Monoclinic TiTa2WS8 from first principles

TiTa2WS8 was derived from HfTa2VS8 (P2/m; itself made from HfS2 by substitution) by replacing Hf by Ti, then replacing V by W.

Structure relaxed by r2SCAN+D3(BJ) in our DFT code. Relaxed separately: the hybrid HSE06+D3(BJ) (our DFT code), rVV10 (our DFT code) and BEEF-vdW (VASP).

Computing times, on virtual CPUs of a shared AMD EPYC server
Method | k-points | One run
r2SCAN+D3(BJ) (our DFT code) | 6×10×3 | 1.7 min on 1 CPU
rVV10 (our DFT code) | 6×10×3 | 64 s on 1 CPU
BEEF-vdW (VASP) | 6×10×3 | not given
r2SCAN+D3(BJ)-ATM (our DFT code) | 6×10×3 | 55 s on 1 CPU
HSE06+D3(BJ) (our DFT code) | 6×10×3 | 83 s on 6 CPUs
One run is the wall time to compute the 12-atom cell from scratch, at fixed geometry with those k-points, plus any analysis of its bands, orbitals and charges, which differs between methods.

A machine-learned potential finds that this structure, once disturbed, distorts and gains at least 17 meV per atom. The formation energy's elemental references include the S8 molecule. HSE06+D3(BJ) (our DFT code): In tests on layered crystals, this functional made a layer's own lattice about 1% too small, and put the layers about 3% too close. HSE06+D3(BJ) tends to make a metal's bands too wide and its moments too large, so a GGA is often nearer to measurement. BEEF-vdW is a GGA with nonlocal correlation for dispersion forces, fitted with surface chemistry in mind. The density of states is a broadened average over interpolated bands, and can be 20% or more from the value at the Fermi level itself.

Monoclinic, P2/m (No. 10), with a = 5.787 Å, b = 3.339 Å, c = 11.738 Å, β = 90.1°
S 2n (0.165, 1/2, 0.1249), 2n (0.162, 1/2, 0.6273), 2m (0.670, 0, 0.1276), 2m (0.330, 0, 0.3710)
W 1c (0, 0, 1/2)
Ti 1a (0, 0, 0)
Ta 1h (1/2, 1/2, 1/2), 1e (1/2, 1/2, 0)

At 0 K, rVV10 finds no imaginary vibration at the zone centre.

Property | r2SCAN+D3(BJ) | HSE06+D3(BJ) | rVV10 | BEEF-vdW
Formation energy (eV/atom) | −1.199 | −1.175 | −1.086 | −1.005
Volume per atom (Å³) | 18.90 | 17.49 | 19.49 | 20.72
Bulk modulus (GPa) | 48 | n/a | 48 | n/a
Density of states within 0.4 eV of E_F (states/eV per atom) | 0.45 | 0.35 | 0.50 | 0.48
Shear modulus (GPa) | 35 | n/a | 31 | n/a
Highest phonon at Γ (cm⁻¹) | n/a | n/a | 385 | n/a

It has no band gap in r2SCAN+D3(BJ), and the states at the Fermi level are mainly Ta d, W d and S p. It has none in HSE06+D3(BJ) either.